Computed properties of Ag2HgGeSe2Te2 (P1)

Ag2HgGeSe2Te2 was built from Ag2HgGeSe2Te2 (Fmm2) by rearranging the Ge and Ag atoms into a pattern of space group P1.

Method
The geometry is from r2SCAN (VASP, 500 eV cutoff). Values from PBEsol (VASP) follow a separate relaxation.

Computing times, on virtual CPUs of a shared Intel Xeon server
Method | k-points | One run
r2SCAN (VASP) | 4×4×4 | not given
r2SCAN (GPAW) | 4×4×4 | 24 min on 8 CPUs
PBEsol (VASP) | 4×4×4 | not given
OFR2 (VASP) | 4×4×4 | not given
HSE06 (VASP) | 4×4×4 | not given
G0W0@HSE06 (VASP) | 2×2×1 | not given
evGW@r2SCAN (VASP) | 2×2×1 | not given
One run is the wall time to compute the 16-atom cell from scratch, at fixed geometry with those k-points, plus any analysis of its bands, orbitals and charges, which differs between methods. HSE06 (VASP) takes its exact exchange from every second k-point along each axis.

An atom moved by 1.4 Å as the cell relaxed, so its bonds may not be those that it was built with. Spin-orbit coupling is left out of the properties listed below, though the crystal holds Hg and Te.

Structure
The crystal is triclinic (P1). Its primitive cell in extended XYZ format, in Å:
16
Lattice="-0.0417 -4.6044 -5.6317 0.0746 -4.5541 5.6012 -9.1565 0.0326 -0.0827" pbc="T T T"
Ge -4.624 -4.822 2.971
Ge -6.684 -2.366 0.096
Ag -8.776 -4.519 -2.277
Ag -2.597 -7.234 -0.065
Ag -7.555 -5.987 -0.114
Ag -2.478 -2.525 0.087
Se -6.444 -4.768 4.576
Se -1.982 -4.851 -1.138
Se -2.544 -4.827 4.108
Se -6.357 -4.163 -1.364
Te -4.688 -2.377 1.891
Te -0.219 -7.298 1.365
Te -5.001 -6.745 1.239
Te -8.974 -2.043 1.404
Hg -3.473 -3.733 -2.794
Hg -0.46 -4.69 2.063

Properties
Band gap (eV): r2SCAN gives 0.23, PBEsol gives 0.13
Formation energy (eV/atom): r2SCAN gives −0.140, PBEsol gives −0.066
Volume per atom (Å³): r2SCAN gives 29.43, PBEsol gives 27.97

The hybrid MN12-SX in the program VASP has no result, as it failed a test of convergence.

Stability
At 0 K, the machine-learned potential PET-OMAD-S finds no imaginary vibration at the zone centre. In r2SCAN another ordering, of space group C2, lies 41 meV/atom lower.